Relaxed structures: Lu3Co2Zn

In Lu3Co2Zn, every Lu atom was replaced by Sc or Gd. Each began in the structure of Lu3Co2Zn, and the atoms and the lattice relaxed within its symmetry.

Lu3Co2Zn (P4/mmm), spin-polarized, relaxed in BEEF-vdW (VASP):
{"group": "P4/mmm", "cell": {"a": 3.322, "c": 10.354}, "sites": [["Co", "2h", 0.5, 0.5, 0.1615], ["Lu", "1a", 0, 0, 0], ["Lu", "2g", 0, 0, 0.312], ["Zn", "1d", 0.5, 0.5, 0.5]]}

Lu3Co2Zn (P4/mmm), spin-polarized, relaxed in HISS (our DFT code) (doubtful):
{"group": "P4/mmm", "cell": {"a": 3.416, "c": 10.336}, "sites": [["Co", "2h", 0.5, 0.5, 0.1664], ["Lu", "1a", 0, 0, 0], ["Lu", "2g", 0, 0, 0.3206], ["Zn", "1d", 0.5, 0.5, 0.5]]}

Sc3Co2Zn (P4/mmm), spin-polarized, relaxed in r2SCAN (our DFT code):
{"group": "P4/mmm", "cell": {"a": 3.192, "c": 9.783}, "sites": [["Co", "2h", 0.5, 0.5, 0.1641], ["Sc", "1a", 0, 0, 0], ["Sc", "2g", 0, 0, 0.3143], ["Zn", "1d", 0.5, 0.5, 0.5]]}

Sc3Co2Zn (P4/mmm), spin-polarized, relaxed in HSE06 (our DFT code):
{"group": "P4/mmm", "cell": {"a": 3.255, "c": 9.794}, "sites": [["Co", "2h", 0.5, 0.5, 0.166], ["Sc", "1a", 0, 0, 0], ["Sc", "2g", 0, 0, 0.3178], ["Zn", "1d", 0.5, 0.5, 0.5]]}

Sc3Co2Zn (P4/mmm), spin-polarized, relaxed in HISS (our DFT code):
{"group": "P4/mmm", "cell": {"a": 3.263, "c": 9.818}, "sites": [["Co", "2h", 0.5, 0.5, 0.1661], ["Sc", "1a", 0, 0, 0], ["Sc", "2g", 0, 0, 0.3197], ["Zn", "1d", 0.5, 0.5, 0.5]]}

Gd3Co2Zn (P4/mmm), spin-polarized, relaxed in r2SCAN (our DFT code):
{"group": "P4/mmm", "cell": {"a": 3.446, "c": 10.53}, "sites": [["Co", "2h", 0.5, 0.5, 0.1639], ["Gd", "1a", 0, 0, 0], ["Gd", "2g", 0, 0, 0.3169], ["Zn", "1d", 0.5, 0.5, 0.5]]}

Gd3Co2Zn (P4/mmm), spin-polarized, relaxed in HSE06 (our DFT code):
{"group": "P4/mmm", "cell": {"a": 3.521, "c": 10.724}, "sites": [["Co", "2h", 0.5, 0.5, 0.1655], ["Gd", "1a", 0, 0, 0], ["Gd", "2g", 0, 0, 0.3185], ["Zn", "1d", 0.5, 0.5, 0.5]]}

Gd3Co2Zn (P4/mmm), spin-polarized, relaxed in HISS (our DFT code):
{"group": "P4/mmm", "cell": {"a": 3.58, "c": 10.576}, "sites": [["Co", "2h", 0.5, 0.5, 0.1676], ["Gd", "1a", 0, 0, 0], ["Gd", "2g", 0, 0, 0.3251], ["Zn", "1d", 0.5, 0.5, 0.5]]}

Gd3Co2Zn (P4/mmm), held on the lattice of Lu3Co2Zn, spin-polarized, relaxed in PBEsol (our DFT code):
{"group": "P4/mmm", "cell": {"a": 3.243, "c": 10.121}, "sites": [["Co", "2h", 0.5, 0.5, 0.1607], ["Gd", "1a", 0, 0, 0], ["Gd", "2g", 0, 0, 0.3156], ["Zn", "1d", 0.5, 0.5, 0.5]]}

Gd3Co2Zn (P4/mmm), held on the lattice of Lu3Co2Zn, spin-polarized, relaxed in r2SCAN (our DFT code):
{"group": "P4/mmm", "cell": {"a": 3.317, "c": 10.204}, "sites": [["Co", "2h", 0.5, 0.5, 0.1622], ["Gd", "1a", 0, 0, 0], ["Gd", "2g", 0, 0, 0.3175], ["Zn", "1d", 0.5, 0.5, 0.5]]}

Gd3Co2Zn (P4/mmm), held on the lattice of Lu3Co2Zn, spin-polarized, relaxed in HSE06 (our DFT code):
{"group": "P4/mmm", "cell": {"a": 3.401, "c": 10.358}, "sites": [["Co", "2h", 0.5, 0.5, 0.1653], ["Gd", "1a", 0, 0, 0], ["Gd", "2g", 0, 0, 0.3196], ["Zn", "1d", 0.5, 0.5, 0.5]]}

Gd3Co2Zn (P4/mmm), held on the lattice of Lu3Co2Zn, spin-polarized, relaxed in HISS (our DFT code):
{"group": "P4/mmm", "cell": {"a": 3.416, "c": 10.336}, "sites": [["Co", "2h", 0.5, 0.5, 0.1658], ["Gd", "1a", 0, 0, 0], ["Gd", "2g", 0, 0, 0.3215], ["Zn", "1d", 0.5, 0.5, 0.5]]}
